Relaxed structures: GeBi4Te7

In GeBi4Te7, one Bi atom in 12 (site 2 of 2) was replaced by Sc or Ir. All runs used one cell of 36 atoms, in which the atoms and the lattice relaxed.

Sc substituting for Bi (site 2 of 2) in GeBi4Te7 (P-3m1), 1 in 12, relaxed in r2SCAN+rVV10 (our DFT code):
{"group": "P31m", "cell": {"a": 7.524, "c": 24.33}, "sites": [["Bi", "1a", 0, 0, 0.1547], ["Bi", "2b", "1/3", "2/3", 0.1536], ["Bi", "2b", "1/3", "2/3", 0.4128], ["Bi", "3c", 0, 0.6659, 0.5825], ["Bi", "3c", 0, 0.6669, 0.847], ["Ge", "3c", 0, 0.3338, 0.0005], ["Sc", "1a", 0, 0, 0.4233], ["Te", "1a", 0, 0, 0.6529], ["Te", "1a", 0, 0, 0.9322], ["Te", "2b", "1/3", "2/3", 0.6543], ["Te", "2b", "1/3", "2/3", 0.9323], ["Te", "3c", 0, 0.3197, 0.4964], ["Te", "3c", 0, 0.3336, 0.7753], ["Te", "3c", 0, 0.334, 0.2251], ["Te", "3c", 0, 0.6664, 0.0674], ["Te", "3c", 0, 0.6892, 0.3494]]}

Sc substituting for Bi (site 2 of 2) in GeBi4Te7 (P-3m1), 1 in 12, relaxed in rVV10 (our DFT code):
{"group": "P31m", "cell": {"a": 7.687, "c": 24.207}, "sites": [["Bi", "1a", 0, 0, 0.1589], ["Bi", "2b", "1/3", "2/3", 0.1574], ["Bi", "2b", "1/3", "2/3", 0.4116], ["Bi", "3c", 0, 0.6655, 0.5841], ["Bi", "3c", 0, 0.6669, 0.8432], ["Ge", "3c", 0, 0.3339, 0.0006], ["Sc", "1a", 0, 0, 0.422], ["Te", "1a", 0, 0, 0.6556], ["Te", "1a", 0, 0, 0.9297], ["Te", "2b", "1/3", "2/3", 0.6574], ["Te", "2b", "1/3", "2/3", 0.9298], ["Te", "3c", 0, 0.3179, 0.496], ["Te", "3c", 0, 0.3339, 0.77], ["Te", "3c", 0, 0.3342, 0.2302], ["Te", "3c", 0, 0.666, 0.0693], ["Te", "3c", 0, 0.6913, 0.3471]]}

Sc substituting for Bi (site 2 of 2) in GeBi4Te7 (P-3m1), 1 in 12, relaxed in optB88-vdW (CP2K):
{"group": "P31m", "cell": {"a": 7.706, "c": 24.498}, "sites": [["Bi", "1a", 0, 0, 0.1583], ["Bi", "2b", "1/3", "2/3", 0.1564], ["Bi", "2b", "1/3", "2/3", 0.4121], ["Bi", "3c", 0, 0.6654, 0.5833], ["Bi", "3c", 0, 0.6671, 0.8441], ["Ge", "3c", 0, 0.3342, 0.0005], ["Sc", "1a", 0, 0, 0.4232], ["Te", "1a", 0, 0, 0.6539], ["Te", "1a", 0, 0, 0.9301], ["Te", "2b", "1/3", "2/3", 0.6557], ["Te", "2b", "1/3", "2/3", 0.9303], ["Te", "3c", 0, 0.3159, 0.4956], ["Te", "3c", 0, 0.3337, 0.7719], ["Te", "3c", 0, 0.3347, 0.2284], ["Te", "3c", 0, 0.6663, 0.0689], ["Te", "3c", 0, 0.6931, 0.3491]]}

Ir substituting for Bi (site 2 of 2) in GeBi4Te7 (P-3m1), 1 in 12, relaxed in r2SCAN+rVV10 (our DFT code):
{"group": "P31m", "cell": {"a": 7.5, "c": 24.089}, "sites": [["Bi", "1a", 0, 0, 0.1593], ["Bi", "2b", "1/3", "2/3", 0.1557], ["Bi", "2b", "1/3", "2/3", 0.413], ["Bi", "3c", 0, 0.666, 0.5794], ["Bi", "3c", 0, 0.6671, 0.846], ["Ge", "3c", 0, 0.3342, 0.0014], ["Ir", "1a", 0, 0, 0.4234], ["Te", "1a", 0, 0, 0.6502], ["Te", "1a", 0, 0, 0.9322], ["Te", "2b", "1/3", "2/3", 0.6524], ["Te", "2b", "1/3", "2/3", 0.9323], ["Te", "3c", 0, 0.2978, 0.4898], ["Te", "3c", 0, 0.3339, 0.7732], ["Te", "3c", 0, 0.3379, 0.2292], ["Te", "3c", 0, 0.6676, 0.0692], ["Te", "3c", 0, 0.7186, 0.3545]]}

Ir substituting for Bi (site 2 of 2) in GeBi4Te7 (P-3m1), 1 in 12, relaxed in rVV10 (our DFT code):
{"group": "P31m", "cell": {"a": 7.676, "c": 23.946}, "sites": [["Bi", "1a", 0, 0, 0.1631], ["Bi", "2b", "1/3", "2/3", 0.1596], ["Bi", "2b", "1/3", "2/3", 0.412], ["Bi", "3c", 0, 0.6666, 0.5812], ["Bi", "3c", 0, 0.6672, 0.8423], ["Ge", "3c", 0, 0.3344, 0.0016], ["Ir", "1a", 0, 0, 0.4207], ["Te", "1a", 0, 0, 0.6536], ["Te", "1a", 0, 0, 0.9298], ["Te", "2b", "1/3", "2/3", 0.6554], ["Te", "2b", "1/3", "2/3", 0.9299], ["Te", "3c", 0, 0.2957, 0.4892], ["Te", "3c", 0, 0.3345, 0.7679], ["Te", "3c", 0, 0.3368, 0.2344], ["Te", "3c", 0, 0.6666, 0.0713], ["Te", "3c", 0, 0.7159, 0.3517]]}

Ir substituting for Bi (site 2 of 2) in GeBi4Te7 (P-3m1), 1 in 12, relaxed in optB88-vdW (CP2K):
{"group": "P31m", "cell": {"a": 7.698, "c": 24.227}, "sites": [["Bi", "1a", 0, 0, 0.1623], ["Bi", "2b", "1/3", "2/3", 0.1588], ["Bi", "2b", "1/3", "2/3", 0.4125], ["Bi", "3c", 0, 0.6673, 0.5807], ["Bi", "3c", 0, 0.6674, 0.8433], ["Ge", "3c", 0, 0.3349, 0.0017], ["Ir", "1a", 0, 0, 0.4213], ["Te", "1a", 0, 0, 0.6522], ["Te", "1a", 0, 0, 0.9303], ["Te", "2b", "1/3", "2/3", 0.6538], ["Te", "2b", "1/3", "2/3", 0.9305], ["Te", "3c", 0, 0.2944, 0.4889], ["Te", "3c", 0, 0.3341, 0.77], ["Te", "3c", 0, 0.3369, 0.2326], ["Te", "3c", 0, 0.6668, 0.0708], ["Te", "3c", 0, 0.7161, 0.3528]]}
